Relaxed structures: BaSrTi2S6

In BaSrTi2S6, every Ti atom was replaced by V, Ge or Hf. Each began in the structure of BaSrTi2S6, and the atoms and the lattice relaxed within its symmetry.

BaSrHf2S6 (P-6m2), held on the lattice of BaSrTi2S6, relaxed in PBE (VASP):
{"group": "P-6m2", "cell": {"a": 6.717, "c": 5.82}, "sites": [["Ba", "1c", "1/3", "2/3", 0], ["Hf", "2i", "2/3", "1/3", 0.2498], ["S", "3j", 0.3154, 0.1577, 0], ["S", "3k", 0.0168, 0.5084, 0.5], ["Sr", "1b", 0, 0, 0.5]]}
